Relaxed structures: Sr4IrO6

In Sr4IrO6, one O atom in 24 was replaced by P or Se. All runs used one cell of 44 atoms, in which the atoms and the lattice relaxed.

P substituting for O in Sr4IrO6 (R-3c), 1 in 24, spin-polarized, relaxed in r2SCAN:
44
Lattice="-4.8657 -2.8971 8.0606 -0.0936 -5.6516 -8.068 4.8359 -2.7706 8.0866" pbc="T T T"
Sr -0.078 -5.589 -5.089
O -1.116 -6.959 -3.236
O 1.503 -5.698 -3.246
Ir -0.26 -5.475 -2.034
O 0.546 -7.154 -0.865
O -1.879 -5.497 -0.724
O 0.868 -4.289 -0.709
Sr -1.241 -2.819 -0.542
Sr -3.681 -5.707 0.935
Sr 1.653 -8.718 1.045
Sr -0.153 -5.714 1.011
O 3.708 -7.071 1.104
O -3.264 -8.226 1.185
O -0.579 -1.488 1.314
Sr 2.852 -5.199 2.563
O 0.932 -7.081 2.752
O 0.614 -4.113 2.768
Sr -1.379 -8.49 3.046
O -1.672 -5.815 2.981
Sr -1.782 -3.16 3.129
Ir 0.05 -5.719 4.028
P 3.708 -6.491 4.914
Sr 1.496 -8.469 5.045
Sr 1.194 -2.677 5.023
Sr -2.93 -5.984 5.175
O -0.683 -7.249 5.293
O 2.142 -5.947 5.316
O -0.895 -4.304 5.319
O 0.439 -9.874 6.793
O -3.786 -4.217 6.929
O 3.119 -3.128 6.903
Sr -1.95 -8.806 6.975
Sr 0.156 -5.687 7.027
Sr -1.732 -2.564 7.069
O -1.031 -6.961 8.691
O -0.604 -4.1 8.887
O 1.666 -5.815 8.986
Sr -3.046 -5.346 9.05
Ir -0.035 -5.661 10.073
O 0.563 -7.228 11.163
O -1.728 -5.447 11.232
O 0.927 -4.412 11.388
Sr -0.153 -5.917 13.11
Ir -0.028 -5.666 16.132

P substituting for O in Sr4IrO6 (R-3c), 1 in 24, spin-polarized, relaxed in PBEsol (doubtful):
44
Lattice="-4.8432 -2.895 8.0266 -0.0736 -5.588 -8.0008 4.7588 -2.76 8.0226" pbc="T T T"
Sr -0.089 -5.529 -5.042
O -1.1 -6.897 -3.188
O 1.488 -5.62 -3.203
Ir -0.256 -5.418 -1.998
O 0.551 -7.079 -0.862
O -1.856 -5.463 -0.689
O 0.849 -4.252 -0.692
Sr -1.229 -2.794 -0.53
Ir -0.002 -0.018 -0.014
Sr -3.649 -5.67 0.944
Sr -0.139 -5.68 1.023
Sr 1.652 -8.657 1.06
O 3.657 -6.986 1.12
O -3.255 -8.18 1.213
O -0.601 -1.513 1.348
Sr 2.865 -5.122 2.546
O 0.912 -7.04 2.783
O 0.61 -4.117 2.797
Sr -1.41 -8.44 3.038
O -1.651 -5.784 2.982
Sr -1.778 -3.137 3.096
Ir 0.057 -5.695 4.026
P 3.61 -6.45 4.867
Sr 1.455 -8.432 5.048
Sr 1.186 -2.653 4.986
Sr -2.947 -5.938 5.142
O -0.699 -7.186 5.263
O 2.022 -5.921 5.266
O -0.872 -4.287 5.261
O 0.419 -9.802 6.754
O 3.067 -3.126 6.844
O -3.765 -4.226 6.859
Sr -1.931 -8.748 6.964
Sr 0.126 -5.636 7.004
Sr -1.759 -2.565 7.03
O -1.05 -6.899 8.645
O -0.641 -4.059 8.816
O 1.628 -5.798 8.923
Sr -3.055 -5.294 9
Ir -0.076 -5.621 10.011
O 0.512 -7.211 11.113
O -1.776 -5.405 11.186
O 0.871 -4.389 11.298
Sr -0.194 -5.88 13.028

Se substituting for O in Sr4IrO6 (R-3c), 1 in 24, spin-polarized, relaxed in r2SCAN:
44
Lattice="-4.8976 -2.8423 7.9955 -0.0423 -5.6276 -8.0012 5.0235 -2.8661 8.0646" pbc="T T T"
Sr 0.108 -5.751 -5.055
Se -0.694 -3.733 -3.305
O -0.999 -6.955 -3.163
O 1.695 -5.926 -3.103
Ir 0.025 -5.657 -1.945
O -1.67 -5.451 -0.798
O 0.66 -7.28 -0.741
O 1.085 -4.41 -0.706
Sr -3.67 -5.673 1.03
Sr -0.079 -5.707 1.03
Sr 1.853 -2.532 0.983
Sr 1.828 -8.731 1.079
O -3.185 -8.234 1.163
O 3.963 -7.211 1.206
O -0.577 -1.571 1.218
Sr 2.912 -5.251 2.737
O 0.987 -7.007 2.814
O 0.603 -4.07 2.771
O -1.684 -5.885 2.894
Sr -1.25 -8.531 3.056
Sr -1.814 -3.101 3.055
Ir 0.015 -5.657 4.018
Sr 1.77 -8.317 5.039
Sr 1.349 -2.852 5.045
O 1.635 -5.359 5.12
Sr -2.826 -5.976 5.178
O -0.969 -4.302 5.232
O -0.573 -7.251 5.267
O 0.717 -9.843 6.824
O -3.781 -4.166 6.855
O 3.323 -3.135 6.902
Sr -1.724 -8.863 7.022
Sr 0.118 -5.649 7.036
Sr -1.73 -2.55 7.015
Sr 3.649 -5.636 7.352
Ir -4.863 -2.86 7.983
O -0.943 -6.998 8.758
O 1.768 -5.825 8.861
O -0.564 -4.111 8.863
Ir 0.084 -5.661 10.026
O 0.825 -7.142 11.105
O -1.613 -5.493 11.195
O 1.092 -4.362 11.301
Sr 0.046 -5.891 13.046

Se substituting for O in Sr4IrO6 (R-3c), 1 in 24, spin-polarized, relaxed in PBEsol:
44
Lattice="-4.8367 -2.808 7.9441 -0.0381 -5.5746 -7.9529 4.9802 -2.847 8.019" pbc="T T T"
Sr 0.103 -5.672 -5.007
O -1.003 -6.907 -3.17
Se -0.71 -3.691 -3.249
O 1.716 -5.85 -3.11
Ir 0.028 -5.603 -1.934
O 0.679 -7.211 -0.766
O -1.68 -5.421 -0.761
O 1.101 -4.353 -0.675
Sr -1.312 -2.781 -0.66
Sr -0.06 -5.673 1.011
Sr -3.606 -5.616 0.991
Sr 1.837 -2.516 0.976
Sr 1.838 -8.649 1.085
O -3.156 -8.151 1.135
O 3.934 -7.117 1.216
O -0.571 -1.56 1.249
Sr 2.927 -5.222 2.706
O 1.005 -6.959 2.795
O 0.605 -4.053 2.754
O -1.661 -5.836 2.876
Sr -1.787 -3.074 3.043
Sr -1.241 -8.431 3.05
Ir 0.037 -5.605 3.988
Sr 1.775 -8.261 5.021
Sr 1.329 -2.804 4.986
O 1.662 -5.304 5.075
O -0.536 -7.157 5.233
Sr -2.793 -5.923 5.164
O -0.941 -4.256 5.199
O 0.712 -9.749 6.759
O -3.742 -4.142 6.803
O 3.309 -3.124 6.895
Sr -1.721 -2.519 6.949
Sr -1.69 -8.755 6.97
Sr 0.164 -5.562 6.983
Ir -4.807 -2.826 7.938
O -0.894 -6.904 8.693
O 1.771 -5.771 8.825
O -0.56 -4.055 8.808
Ir 0.09 -5.6 9.959
O 0.791 -7.107 11.027
O -1.596 -5.433 11.12
O 1.063 -4.331 11.225
Sr 0.043 -5.86 12.969
